Computed properties of Hf4Fe3Pt (Pmmm)

Hf4Fe3Pt was modelled from Hf4Fe3Rh (Pmmm) by replacing Rh by Pt.

We optimised the atoms and lattice with plane-wave PBEsol in VASP, keeping the symmetry. We then ran mBEEF (VASP) on the result. For comparison we relaxed it with the machine-learned potential SevenNet-l3i5.

Computing times, on virtual CPUs of a shared Intel Xeon server
Method | k-points | One run
PBEsol (VASP) | 11×8×4 | not given
mBEEF (VASP) | 11×8×4 | not given
r2SCAN (GPAW) | 11×8×4 | 9.2 min on 8 CPUs
SevenNet-l3i5 | n/a | under 1 s on 1 CPU
PBEsol+DMFT (w2dynamics) | 12×8×4 | not given
One run is the wall time to compute the 8-atom cell from scratch, at fixed geometry with those k-points, plus any analysis of its bands, orbitals and charges, which differs between methods. DMFT's k-points and times are for primitive cells, which can have fewer atoms, and one run covers its bands and all the iterations of its loop.

The anisotropy is the energy with the spins across an axis, as a mean over such directions, less that with them along it. Here that axis is the orthorhombic axis of 8.82 Å. It is the spin-orbit part alone, with no dipolar or shape energy, for a perfectly ordered crystal at 0 K, from the magnetic force theorem on a finer k-mesh than the one listed (in the first method, 20×14×7). In tests on 17 metals, PBEsol gave the measured sign for 16, but came within a factor of two for only 10. mBEEF is a meta-GGA that was fitted to molecules, solids and adsorption together. The spins were started parallel, and another order may lie lower.

The crystal is orthorhombic (Pmmm). Its primitive cell in extended XYZ format, in Å:
8
Lattice="3.1736 0 0 0 4.4857 0 0 0 8.818" pbc="T T T"
Fe 1.587 2.243 0
Fe 1.587 0 2.207
Fe 1.587 0 6.611
Pt 1.587 2.243 4.409
Hf 0 0 0
Hf 0 0 4.409
Hf 0 2.243 2.087
Hf 0 2.243 6.731

Formation energy (eV/atom): PBEsol gives −0.494, SevenNet-l3i5 gives −0.518
Spin moment per atom (μB): PBEsol gives 0.20, mBEEF gives 0.24
Volume per atom (Å³): PBEsol gives 15.69, SevenNet-l3i5 gives 16.29
Magnetocrystalline anisotropy (positive for an easy axis), in meV/atom: PBEsol gives 0.021

It has no band gap in PBEsol, and the states at the Fermi level are mainly Fe d and Hf d. Dynamical mean-field theory (PBEsol+DMFT in w2dynamics; U = 6.6 eV and J = 0.82 eV on Fe d) describes the paramagnet at 600 K. Such results depend on U and J. The paramagnet is a Fermi liquid. It has a mass enhancement of 1.7 and no large unscreened d moment.

At 0 K, SevenNet-l3i5 finds no imaginary vibration in a supercell of 64 atoms.